Relaxed structures: MnFe

The amount of Zn in MnFe was varied, by putting it in place of one Mn atom in cells of 32, 16 and 8 atoms. In each cell the atoms and the lattice relaxed.

Zn substituting for Mn in MnFe (Pm-3m), 6.25% Zn, spin-polarized, relaxed in LDA:
{"group": "Fm-3m", "cell": {"a": 10.972}, "sites": [["Fe", "32f", 0.1248, 0.1248, 0.1248], ["Fe", "32f", 0.1275, 0.1275, 0.3725], ["Mn", "4a", 0, 0, 0], ["Mn", "8c", 0.25, 0.25, 0.25], ["Mn", "24d", 0, 0.25, 0.25], ["Mn", "24e", 0, 0, 0.2502], ["Zn", "4b", 0, 0, 0.5]]}

Zn substituting for Mn in MnFe (Pm-3m), 12.5% Zn, spin-polarized, relaxed in LDA:
{"group": "Pm-3m", "cell": {"a": 5.491}, "sites": [["Fe", "8g", 0.2545, 0.2545, 0.2545], ["Mn", "1b", 0.5, 0.5, 0.5], ["Mn", "3c", 0, 0.5, 0.5], ["Mn", "3d", 0, 0, 0.5], ["Zn", "1a", 0, 0, 0]]}

Zn substituting for Mn in MnFe (Pm-3m), 25% Zn, spin-polarized, relaxed in LDA:
{"group": "Im-3m", "cell": {"a": 5.516}, "sites": [["Fe", "8c", 0.25, 0.25, 0.25], ["Mn", "6b", 0, 0, 0.5], ["Zn", "2a", 0, 0, 0]]}
